Relaxed structures: InAs

In strained InAs, one As atom in 16 was replaced by Si, P or S. All runs used one cell of 32 atoms, in which the atoms and the lattice normal to the strained plane relaxed.

Si substituting for As in InAs (I-4m2), under -3% of biaxial strain in the (001) plane, 1 in 16, relaxed in PBEsol:
{"group": "I-42m", "cell": {"a": 11.81, "c": 12.551}, "sites": [["As", "2b", 0, 0, 0.5], ["As", "4c", 0, 0.5, 0], ["As", "8i", 0.25, 0.25, 0.0011], ["As", "16j", 0.0016, 0.2498, 0.2498], ["In", "8i", 0.1215, 0.1215, 0.1219], ["In", "8i", 0.1248, 0.1248, 0.6261], ["In", "16j", 0.1248, 0.374, 0.8752], ["Si", "2a", 0, 0, 0]]}

P substituting for As in InAs (I-4m2), under -3% of biaxial strain in the (001) plane, 1 in 16, relaxed in PBEsol:
{"group": "I-42m", "cell": {"a": 11.81, "c": 12.524}, "sites": [["As", "2b", 0, 0, 0.5], ["As", "4c", 0, 0.5, 0], ["As", "8i", 0.2492, 0.2492, 0.0001], ["As", "16j", 0.0003, 0.2489, 0.249], ["In", "8i", 0.122, 0.122, 0.1218], ["In", "8i", 0.1254, 0.1254, 0.6251], ["In", "16j", 0.125, 0.3745, 0.3745], ["P", "2a", 0, 0, 0]]}

S substituting for As in InAs (I-4m2), under -3% of biaxial strain in the (001) plane, 1 in 16, relaxed in PBEsol:
{"group": "I-42m", "cell": {"a": 11.81, "c": 12.629}, "sites": [["As", "2b", 0, 0, 0.5], ["As", "4c", 0, 0.5, 0], ["As", "8i", 0.2481, 0.2481, 0.9987], ["As", "16j", 0.0017, 0.2494, 0.7502], ["In", "8i", 0.1249, 0.1249, 0.1264], ["In", "8i", 0.126, 0.126, 0.6235], ["In", "16j", 0.1241, 0.3748, 0.3745], ["S", "2a", 0, 0, 0]]}
